Relaxed structures: GeSi3C3Sn

Biaxial strain was applied to GeSi3C3Sn in the (11-20) plane. Positive strain is tensile. Indices refer to the conventional cell of the ordered crystal (P3m1). The atoms and the rest of the lattice relaxed, so that the only stress is the imposed one.

GeSi3C3Sn (P3m1), -1.2% biaxial strain in the (11-20) plane, relaxed in PBE (GPAW):
{"group": "Cm", "cell": {"a": 5.782, "b": 3.404, "c": 11.439, "beta": 90.0}, "sites": [["C", "2a", 0.1701, 0.5, 0.2709], ["C", "2a", 0.3336, 0, 0.4832], ["C", "2a", 0.3341, 0, 0.0046], ["Ge", "2a", 0.4953, 0.5, 0.7526], ["Si", "2a", 0.1679, 0.5, 0.4336], ["Si", "2a", 0.3323, 0, 0.6483], ["Si", "2a", 0.4996, 0.5, 0.9601], ["Sn", "2a", 0.3338, 0, 0.1988]]}

GeSi3C3Sn (P3m1), +1.2% biaxial strain in the (11-20) plane, relaxed in PBE (GPAW):
{"group": "Cm", "cell": {"a": 5.922, "b": 3.357, "c": 11.717, "beta": 90.0}, "sites": [["C", "2a", 0.1669, 0.5, 0.9947], ["C", "2a", 0.1671, 0.5, 0.5163], ["C", "2a", 0.336, 0, 0.728], ["Ge", "2a", 0.4964, 0.5, 0.2481], ["Si", "2a", 0.1664, 0.5, 0.3526], ["Si", "2a", 0.3341, 0, 0.5671], ["Si", "2a", 0.4997, 0.5, 0.0404], ["Sn", "2a", 0.1668, 0.5, 0.8009]]}

GeSi3C3Sn (P3m1), +2.4% biaxial strain in the (11-20) plane, relaxed in PBE (GPAW):
{"group": "Cm", "cell": {"a": 5.992, "b": 3.339, "c": 11.855, "beta": 90.0}, "sites": [["C", "2a", 0.1668, 0.5, 0.9944], ["C", "2a", 0.1677, 0.5, 0.5161], ["C", "2a", 0.3377, 0, 0.7274], ["Ge", "2a", 0.4938, 0.5, 0.2486], ["Si", "2a", 0.1668, 0.5, 0.3532], ["Si", "2a", 0.3343, 0, 0.5674], ["Si", "2a", 0.4998, 0.5, 0.0404], ["Sn", "2a", 0.1665, 0.5, 0.8004]]}

GeSi3C3Sn (P3m1), +2.4% biaxial strain in the (11-20) plane, other dimensions held, relaxed in PBE (GPAW):
{"group": "Cm", "cell": {"a": 5.992, "b": 3.379, "c": 11.855, "beta": 90.0}, "sites": [["C", "2a", 0.1666, 0.5, 0.9944], ["C", "2a", 0.1675, 0.5, 0.516], ["C", "2a", 0.3363, 0, 0.7276], ["Ge", "2a", 0.4959, 0.5, 0.2492], ["Si", "2a", 0.1668, 0.5, 0.3528], ["Si", "2a", 0.334, 0, 0.5674], ["Si", "2a", 0.4997, 0.5, 0.0405], ["Sn", "2a", 0.1666, 0.5, 0.8001]]}
